Relaxed structures: Ru2Rh4In5Ga

A uniaxial stress strained Ru2Rh4In5Ga along [110]. Positive strain is tensile. Indices refer to the conventional cell of the ordered crystal (I4mm). On the tetragonal axes of the simpler crystal in which In and Ga aren't told apart, [110] is of the type <100>. The atoms and the rest of the lattice relaxed, so that the only stress is the imposed one.

Ru2Rh4In5Ga (I4mm), relaxed in r2SCAN+rVV10:
{"group": "I4mm", "cell": {"a": 4.476, "c": 18.892}, "sites": [["Ga", "2a", 0, 0, 0.5784], ["In", "2a", 0, 0, 0.0832], ["In", "2a", 0, 0, 0.2492], ["In", "2a", 0, 0, 0.4198], ["In", "2a", 0, 0, 0.7476], ["In", "2a", 0, 0, 0.9194], ["Rh", "4b", 0, 0.5, 0.1639], ["Rh", "4b", 0, 0.5, 0.3328], ["Ru", "4b", 0, 0.5, 0.0044]]}

Ru2Rh4In5Ga (I4mm), relaxed in HSE06:
{"group": "I4mm", "cell": {"a": 4.484, "c": 18.907}, "sites": [["Ga", "2a", 0, 0, 0.5775], ["In", "2a", 0, 0, 0.0829], ["In", "2a", 0, 0, 0.2493], ["In", "2a", 0, 0, 0.4201], ["In", "2a", 0, 0, 0.7476], ["In", "2a", 0, 0, 0.9199], ["Rh", "4b", 0, 0.5, 0.1641], ["Rh", "4b", 0, 0.5, 0.3328], ["Ru", "4b", 0, 0.5, 0.0044]]}

Ru2Rh4In5Ga (I4mm), +1% uniaxial strain along [110], relaxed in r2SCAN:
{"group": "Fmm2", "cell": {"a": 6.328, "b": 6.417, "c": 18.913}, "sites": [["Ga", "4a", 0, 0, 0.5782], ["In", "4a", 0, 0, 0.0832], ["In", "4a", 0, 0, 0.2493], ["In", "4a", 0, 0, 0.4198], ["In", "4a", 0, 0, 0.7475], ["In", "4a", 0, 0, 0.9195], ["Rh", "8b", 0.25, 0.25, 0.164], ["Rh", "8b", 0.25, 0.25, 0.3328], ["Ru", "8b", 0.25, 0.25, 0.0045]]}

Ru2Rh4In5Ga (I4mm), +1% uniaxial strain along [110], relaxed in PBEsol:
{"group": "Fmm2", "cell": {"a": 6.295, "b": 6.385, "c": 18.84}, "sites": [["Ga", "4a", 0, 0, 0.5788], ["In", "4a", 0, 0, 0.0832], ["In", "4a", 0, 0, 0.2492], ["In", "4a", 0, 0, 0.4197], ["In", "4a", 0, 0, 0.7476], ["In", "4a", 0, 0, 0.9193], ["Rh", "8b", 0.25, 0.25, 0.1639], ["Rh", "8b", 0.25, 0.25, 0.3328], ["Ru", "8b", 0.25, 0.25, 0.0044]]}

Ru2Rh4In5Ga (I4mm), +1% uniaxial strain along [110], relaxed in r2SCAN+rVV10:
{"group": "Fmm2", "cell": {"a": 6.304, "b": 6.393, "c": 18.838}, "sites": [["Ga", "4a", 0, 0, 0.5784], ["In", "4a", 0, 0, 0.0832], ["In", "4a", 0, 0, 0.2493], ["In", "4a", 0, 0, 0.4198], ["In", "4a", 0, 0, 0.7476], ["In", "4a", 0, 0, 0.9194], ["Rh", "8b", 0.25, 0.25, 0.164], ["Rh", "8b", 0.25, 0.25, 0.3328], ["Ru", "8b", 0.25, 0.25, 0.0044]]}

Ru2Rh4In5Ga (I4mm), +1% uniaxial strain along [110], relaxed in HSE06:
{"group": "Fmm2", "cell": {"a": 6.318, "b": 6.405, "c": 18.856}, "sites": [["Ga", "4a", 0, 0, 0.5775], ["In", "4a", 0, 0, 0.0829], ["In", "4a", 0, 0, 0.2493], ["In", "4a", 0, 0, 0.4201], ["In", "4a", 0, 0, 0.7476], ["In", "4a", 0, 0, 0.9199], ["Rh", "8b", 0.25, 0.25, 0.1642], ["Rh", "8b", 0.25, 0.25, 0.3328], ["Ru", "8b", 0.25, 0.25, 0.0044]]}

Ru2Rh4In5Ga (I4mm), +2% uniaxial strain along [110], relaxed in r2SCAN:
{"group": "Fmm2", "cell": {"a": 6.302, "b": 6.48, "c": 18.856}, "sites": [["Ga", "4a", 0, 0, 0.5782], ["In", "4a", 0, 0, 0.0832], ["In", "4a", 0, 0, 0.2493], ["In", "4a", 0, 0, 0.4198], ["In", "4a", 0, 0, 0.7475], ["In", "4a", 0, 0, 0.9194], ["Rh", "8b", 0.25, 0.25, 0.164], ["Rh", "8b", 0.25, 0.25, 0.3328], ["Ru", "8b", 0.25, 0.25, 0.0044]]}

Ru2Rh4In5Ga (I4mm), +2% uniaxial strain along [110], relaxed in PBEsol:
{"group": "Fmm2", "cell": {"a": 6.269, "b": 6.448, "c": 18.779}, "sites": [["Ga", "4a", 0, 0, 0.5788], ["In", "4a", 0, 0, 0.0832], ["In", "4a", 0, 0, 0.2493], ["In", "4a", 0, 0, 0.4197], ["In", "4a", 0, 0, 0.7476], ["In", "4a", 0, 0, 0.9192], ["Rh", "8b", 0.25, 0.25, 0.1639], ["Rh", "8b", 0.25, 0.25, 0.3328], ["Ru", "8b", 0.25, 0.25, 0.0044]]}

Ru2Rh4In5Ga (I4mm), +2% uniaxial strain along [110], relaxed in r2SCAN+rVV10:
{"group": "Fmm2", "cell": {"a": 6.278, "b": 6.456, "c": 18.782}, "sites": [["Ga", "4a", 0, 0, 0.5784], ["In", "4a", 0, 0, 0.0832], ["In", "4a", 0, 0, 0.2493], ["In", "4a", 0, 0, 0.4198], ["In", "4a", 0, 0, 0.7476], ["In", "4a", 0, 0, 0.9193], ["Rh", "8b", 0.25, 0.25, 0.164], ["Rh", "8b", 0.25, 0.25, 0.3328], ["Ru", "8b", 0.25, 0.25, 0.0044]]}

Ru2Rh4In5Ga (I4mm), +2% uniaxial strain along [110], relaxed in HSE06:
{"group": "Fmm2", "cell": {"a": 6.294, "b": 6.469, "c": 18.804}, "sites": [["Ga", "4a", 0, 0, 0.5775], ["In", "4a", 0, 0, 0.0829], ["In", "4a", 0, 0, 0.2494], ["In", "4a", 0, 0, 0.4201], ["In", "4a", 0, 0, 0.7476], ["In", "4a", 0, 0, 0.9198], ["Rh", "8b", 0.25, 0.25, 0.1642], ["Rh", "8b", 0.25, 0.25, 0.3328], ["Ru", "8b", 0.25, 0.25, 0.0043]]}

Ru2Rh4In5Ga (I4mm), +3% uniaxial strain along [110], relaxed in r2SCAN:
{"group": "Fmm2", "cell": {"a": 6.277, "b": 6.544, "c": 18.795}, "sites": [["Ga", "4a", 0, 0, 0.5783], ["In", "4a", 0, 0, 0.0832], ["In", "4a", 0, 0, 0.2494], ["In", "4a", 0, 0, 0.4197], ["In", "4a", 0, 0, 0.7475], ["In", "4a", 0, 0, 0.9193], ["Rh", "8b", 0.25, 0.25, 0.1641], ["Rh", "8b", 0.25, 0.25, 0.3328], ["Ru", "8b", 0.25, 0.25, 0.0044]]}

Ru2Rh4In5Ga (I4mm), +3% uniaxial strain along [110], relaxed in PBEsol:
{"group": "Fmm2", "cell": {"a": 6.244, "b": 6.511, "c": 18.714}, "sites": [["Ga", "4a", 0, 0, 0.5789], ["In", "4a", 0, 0, 0.0833], ["In", "4a", 0, 0, 0.2493], ["In", "4a", 0, 0, 0.4196], ["In", "4a", 0, 0, 0.7476], ["In", "4a", 0, 0, 0.9191], ["Rh", "8b", 0.25, 0.25, 0.164], ["Rh", "8b", 0.25, 0.25, 0.3328], ["Ru", "8b", 0.25, 0.25, 0.0043]]}

Ru2Rh4In5Ga (I4mm), +3% uniaxial strain along [110], relaxed in r2SCAN+rVV10:
{"group": "Fmm2", "cell": {"a": 6.253, "b": 6.52, "c": 18.721}, "sites": [["Ga", "4a", 0, 0, 0.5785], ["In", "4a", 0, 0, 0.0832], ["In", "4a", 0, 0, 0.2494], ["In", "4a", 0, 0, 0.4197], ["In", "4a", 0, 0, 0.7476], ["In", "4a", 0, 0, 0.9192], ["Rh", "8b", 0.25, 0.25, 0.1641], ["Rh", "8b", 0.25, 0.25, 0.3328], ["Ru", "8b", 0.25, 0.25, 0.0043]]}

Ru2Rh4In5Ga (I4mm), +3% uniaxial strain along [110], relaxed in HSE06:
{"group": "Fmm2", "cell": {"a": 6.27, "b": 6.532, "c": 18.75}, "sites": [["Ga", "4a", 0, 0, 0.5775], ["In", "4a", 0, 0, 0.0829], ["In", "4a", 0, 0, 0.2494], ["In", "4a", 0, 0, 0.4201], ["In", "4a", 0, 0, 0.7476], ["In", "4a", 0, 0, 0.9197], ["Rh", "8b", 0.25, 0.25, 0.1643], ["Rh", "8b", 0.25, 0.25, 0.3328], ["Ru", "8b", 0.25, 0.25, 0.0043]]}

Ru2Rh4In5Ga (I4mm), +3% uniaxial strain along [110], other dimensions held, relaxed in r2SCAN:
{"group": "Fmm2", "cell": {"a": 6.353, "b": 6.544, "c": 18.968}, "sites": [["Ga", "4a", 0, 0, 0.5778], ["In", "4a", 0, 0, 0.0832], ["In", "4a", 0, 0, 0.2494], ["In", "4a", 0, 0, 0.4199], ["In", "4a", 0, 0, 0.7475], ["In", "4a", 0, 0, 0.9195], ["Rh", "8b", 0.25, 0.25, 0.1641], ["Rh", "8b", 0.25, 0.25, 0.3328], ["Ru", "8b", 0.25, 0.25, 0.0045]]}

Ru2Rh4In5Ga (I4mm), +3% uniaxial strain along [110], other dimensions held, relaxed in PBEsol:
{"group": "Fmm2", "cell": {"a": 6.322, "b": 6.511, "c": 18.898}, "sites": [["Ga", "4a", 0, 0, 0.5785], ["In", "4a", 0, 0, 0.0832], ["In", "4a", 0, 0, 0.2493], ["In", "4a", 0, 0, 0.4197], ["In", "4a", 0, 0, 0.7476], ["In", "4a", 0, 0, 0.9193], ["Rh", "8b", 0.25, 0.25, 0.164], ["Rh", "8b", 0.25, 0.25, 0.3328], ["Ru", "8b", 0.25, 0.25, 0.0045]]}

Ru2Rh4In5Ga (I4mm), +3% uniaxial strain along [110], other dimensions held, relaxed in r2SCAN+rVV10:
{"group": "Fmm2", "cell": {"a": 6.33, "b": 6.52, "c": 18.892}, "sites": [["Ga", "4a", 0, 0, 0.578], ["In", "4a", 0, 0, 0.0832], ["In", "4a", 0, 0, 0.2494], ["In", "4a", 0, 0, 0.4198], ["In", "4a", 0, 0, 0.7475], ["In", "4a", 0, 0, 0.9194], ["Rh", "8b", 0.25, 0.25, 0.1641], ["Rh", "8b", 0.25, 0.25, 0.3328], ["Ru", "8b", 0.25, 0.25, 0.0045]]}

Ru2Rh4In5Ga (I4mm), +3% uniaxial strain along [110], other dimensions held, relaxed in HSE06:
{"group": "Fmm2", "cell": {"a": 6.342, "b": 6.532, "c": 18.908}, "sites": [["Ga", "4a", 0, 0, 0.5771], ["In", "4a", 0, 0, 0.0828], ["In", "4a", 0, 0, 0.2494], ["In", "4a", 0, 0, 0.4202], ["In", "4a", 0, 0, 0.7475], ["In", "4a", 0, 0, 0.92], ["Rh", "8b", 0.25, 0.25, 0.1643], ["Rh", "8b", 0.25, 0.25, 0.3328], ["Ru", "8b", 0.25, 0.25, 0.0044]]}
